Relaxed structures: Sr2ZrTaO6

A uniaxial stress strained Sr2ZrTaO6 along [110]. Positive strain is tensile. The atoms and the rest of the lattice relaxed, so that the only stress is the imposed one.

Sr2ZrTaO6 (Fm-3m), -0.5% uniaxial strain along [110], relaxed in r2SCAN:
{"group": "Immm", "cell": {"a": 5.754, "b": 5.799, "c": 8.183}, "sites": [["O", "4j", 0, 0.5, 0.2445], ["O", "8n", 0.2448, 0.2557, 0], ["Sr", "4i", 0, 0, 0.2505], ["Ta", "2d", 0, 0.5, 0], ["Zr", "2b", 0, 0.5, 0.5]]}

Sr2ZrTaO6 (Fm-3m), -0.5% uniaxial strain along [110], relaxed in PBEsol:
{"group": "Immm", "cell": {"a": 5.732, "b": 5.778, "c": 8.151}, "sites": [["O", "4j", 0, 0.5, 0.2449], ["O", "8n", 0.2451, 0.2553, 0], ["Sr", "4i", 0, 0, 0.2505], ["Ta", "2d", 0, 0.5, 0], ["Zr", "2b", 0, 0.5, 0.5]]}

Sr2ZrTaO6 (Fm-3m), -1% uniaxial strain along [110], relaxed in r2SCAN:
{"group": "Immm", "cell": {"a": 5.725, "b": 5.815, "c": 8.188}, "sites": [["O", "4j", 0, 0.5, 0.2445], ["O", "8n", 0.245, 0.2559, 0], ["Sr", "4i", 0, 0, 0.251], ["Ta", "2d", 0, 0.5, 0], ["Zr", "2b", 0, 0.5, 0.5]]}

Sr2ZrTaO6 (Fm-3m), -1% uniaxial strain along [110], relaxed in PBEsol:
{"group": "Immm", "cell": {"a": 5.703, "b": 5.795, "c": 8.155}, "sites": [["O", "4j", 0, 0.5, 0.2448], ["O", "8n", 0.2454, 0.2556, 0], ["Sr", "4i", 0, 0, 0.2512], ["Ta", "2d", 0, 0.5, 0], ["Zr", "2b", 0, 0.5, 0.5]]}

Sr2ZrTaO6 (Fm-3m), -1.5% uniaxial strain along [110], relaxed in r2SCAN:
{"group": "Immm", "cell": {"a": 5.697, "b": 5.831, "c": 8.192}, "sites": [["O", "4j", 0, 0.5, 0.2445], ["O", "8n", 0.2453, 0.256, 0], ["Sr", "4i", 0, 0, 0.2514], ["Ta", "2d", 0, 0.5, 0], ["Zr", "2b", 0, 0.5, 0.5]]}

Sr2ZrTaO6 (Fm-3m), -1.5% uniaxial strain along [110], relaxed in PBEsol:
{"group": "Immm", "cell": {"a": 5.674, "b": 5.812, "c": 8.159}, "sites": [["O", "4j", 0, 0.5, 0.2448], ["O", "8n", 0.2457, 0.2558, 0], ["Sr", "4i", 0, 0, 0.2517], ["Ta", "2d", 0, 0.5, 0], ["Zr", "2b", 0, 0.5, 0.5]]}

Sr2ZrTaO6 (Fm-3m), -1.5% uniaxial strain along [110], other dimensions held, relaxed in r2SCAN:
{"group": "Immm", "cell": {"a": 5.697, "b": 5.783, "c": 8.179}, "sites": [["O", "4j", 0, 0.5, 0.2446], ["O", "8n", 0.2452, 0.2557, 0], ["Sr", "4i", 0, 0, 0.2509], ["Ta", "2d", 0, 0.5, 0], ["Zr", "2b", 0, 0.5, 0.5]]}

Sr2ZrTaO6 (Fm-3m), -1.5% uniaxial strain along [110], other dimensions held, relaxed in PBEsol:
{"group": "Immm", "cell": {"a": 5.674, "b": 5.761, "c": 8.147}, "sites": [["O", "4j", 0, 0.5, 0.2449], ["O", "8n", 0.2455, 0.2554, 0], ["Sr", "4i", 0, 0, 0.251], ["Ta", "2d", 0, 0.5, 0], ["Zr", "2b", 0, 0.5, 0.5]]}
